Relaxed structures: SnSSe

In SnSSe, every Sn atom was replaced by Ge, Mo, W or Pt. Each began in the structure of SnSSe, and the atoms and the lattice relaxed within its symmetry.

SnSSe (P63mc), relaxed in r2SCAN+rVV10 (VASP):
{"group": "P6_3mc", "cell": {"a": 3.745, "c": 12.241}, "sites": [["S", "2a", 0, 0, 0.0026], ["Se", "2b", "1/3", "2/3", 0.2513], ["Sn", "2b", "1/3", "2/3", 0.6211]]}

SnSSe (P63mc), relaxed in LDA (GPAW):
{"group": "P6_3mc", "cell": {"a": 3.704, "c": 11.703}, "sites": [["S", "2a", 0, 0, 0.4967], ["Se", "2b", "1/3", "2/3", 0.2571], ["Sn", "2b", "1/3", "2/3", 0.6212]]}

GeSSe (P63mc), relaxed in r2SCAN+rVV10 (VASP):
{"group": "P6_3mc", "cell": {"a": 3.504, "c": 12.055}, "sites": [["Ge", "2b", "1/3", "2/3", 0.6213], ["S", "2a", 0, 0, 0.0077], ["Se", "2b", "1/3", "2/3", 0.2461]]}

GeSSe (P63mc), relaxed in rev-vdW-DF2 (VASP):
{"group": "P6_3mc", "cell": {"a": 3.527, "c": 11.904}, "sites": [["Ge", "2b", "1/3", "2/3", 0.6209], ["S", "2a", 0, 0, 0.004], ["Se", "2b", "1/3", "2/3", 0.2501]]}

GeSSe (P63mc), relaxed in LDA (GPAW):
{"group": "P6_3mc", "cell": {"a": 3.467, "c": 11.539}, "sites": [["Ge", "2b", "1/3", "2/3", 0.621], ["S", "2a", 0, 0, 0.0016], ["Se", "2b", "1/3", "2/3", 0.2524]]}

MoSSe (P63mc), unstable to distortion according to a learned potential, relaxed in r2SCAN+rVV10 (VASP):
{"group": "P6_3mc", "cell": {"a": 3.242, "c": 12.536}, "sites": [["Mo", "2b", "1/3", "2/3", 0.6189], ["S", "2a", 0, 0, 0.4978], ["Se", "2b", "1/3", "2/3", 0.2583]]}

MoSSe (P63mc), unstable to distortion according to a learned potential, relaxed in rev-vdW-DF2 (VASP):
{"group": "P6_3mc", "cell": {"a": 3.218, "c": 12.505}, "sites": [["Mo", "2b", "1/3", "2/3", 0.6187], ["S", "2a", 0, 0, 0.4953], ["Se", "2b", "1/3", "2/3", 0.2611]]}

WSSe (P63mc), unstable to distortion according to a learned potential, relaxed in r2SCAN+rVV10 (VASP):
{"group": "P6_3mc", "cell": {"a": 3.256, "c": 12.537}, "sites": [["S", "2a", 0, 0, 0.4985], ["Se", "2b", "1/3", "2/3", 0.2573], ["W", "2b", "1/3", "2/3", 0.6192]]}

WSSe (P63mc), unstable to distortion according to a learned potential, relaxed in rev-vdW-DF2 (VASP):
{"group": "P6_3mc", "cell": {"a": 3.226, "c": 12.561}, "sites": [["S", "2a", 0, 0, 0.4957], ["Se", "2b", "1/3", "2/3", 0.2604], ["W", "2b", "1/3", "2/3", 0.619]]}

PtSSe (P63mc), relaxed in r2SCAN+rVV10 (VASP):
{"group": "P6_3mc", "cell": {"a": 3.627, "c": 10.846}, "sites": [["Pt", "2b", "1/3", "2/3", 0.6212], ["S", "2a", 0, 0, 0.0091], ["Se", "2b", "1/3", "2/3", 0.2446]]}

PtSSe (P63mc), relaxed in rev-vdW-DF2 (VASP):
{"group": "P6_3mc", "cell": {"a": 3.654, "c": 10.579}, "sites": [["Pt", "2b", "1/3", "2/3", 0.6209], ["S", "2a", 0, 0, 0.0061], ["Se", "2b", "1/3", "2/3", 0.2479]]}

GeSSe (P63mc), held on the lattice of SnSSe, relaxed in r2SCAN+rVV10 (VASP):
{"group": "P6_3mc", "cell": {"a": 3.746, "c": 12.237}, "sites": [["Ge", "2b", "1/3", "2/3", 0.6217], ["S", "2a", 0, 0, 0.0138], ["Se", "2b", "1/3", "2/3", 0.2395]]}

GeSSe (P63mc), held on the lattice of SnSSe, relaxed in rev-vdW-DF2 (VASP):
{"group": "P6_3mc", "cell": {"a": 3.771, "c": 12.072}, "sites": [["Ge", "2b", "1/3", "2/3", 0.6217], ["S", "2a", 0, 0, 0.0099], ["Se", "2b", "1/3", "2/3", 0.2434]]}
